Relaxed structures: Ni8CO

A uniaxial stress strained Ni8CO along [001]. Positive strain is tensile. The atoms and the rest of the lattice relaxed, so that the only stress is the imposed one.

Ni8CO (P4/mmm), +1% uniaxial strain along [001], spin-polarized, relaxed in PBEsol:
{"group": "P4/mmm", "cell": {"a": 3.69, "c": 7.456}, "sites": [["C", "1c", 0.5, 0.5, 0], ["Ni", "2e", 0, 0.5, 0.5], ["Ni", "2f", 0, 0.5, 0], ["Ni", "2g", 0, 0, 0.2535], ["Ni", "2h", 0.5, 0.5, 0.2409], ["O", "1d", 0.5, 0.5, 0.5]]}

Ni8CO (P4/mmm), +2% uniaxial strain along [001], spin-polarized, relaxed in PBEsol:
{"group": "P4/mmm", "cell": {"a": 3.682, "c": 7.53}, "sites": [["C", "1c", 0.5, 0.5, 0], ["Ni", "2e", 0, 0.5, 0.5], ["Ni", "2f", 0, 0.5, 0], ["Ni", "2g", 0, 0, 0.2536], ["Ni", "2h", 0.5, 0.5, 0.2402], ["O", "1d", 0.5, 0.5, 0.5]]}

Ni8CO (P4/mmm), +3% uniaxial strain along [001], spin-polarized, relaxed in PBEsol:
{"group": "P4/mmm", "cell": {"a": 3.673, "c": 7.604}, "sites": [["C", "1c", 0.5, 0.5, 0], ["Ni", "2e", 0, 0.5, 0.5], ["Ni", "2f", 0, 0.5, 0], ["Ni", "2g", 0, 0, 0.2538], ["Ni", "2h", 0.5, 0.5, 0.2395], ["O", "1d", 0.5, 0.5, 0.5]]}

Ni8CO (P4/mmm), +3% uniaxial strain along [001], other dimensions held, spin-polarized, relaxed in PBEsol:
{"group": "P4/mmm", "cell": {"a": 3.7, "c": 7.604}, "sites": [["C", "1c", 0.5, 0.5, 0], ["Ni", "2e", 0, 0.5, 0.5], ["Ni", "2f", 0, 0.5, 0], ["Ni", "2g", 0, 0, 0.2538], ["Ni", "2h", 0.5, 0.5, 0.2394], ["O", "1d", 0.5, 0.5, 0.5]]}
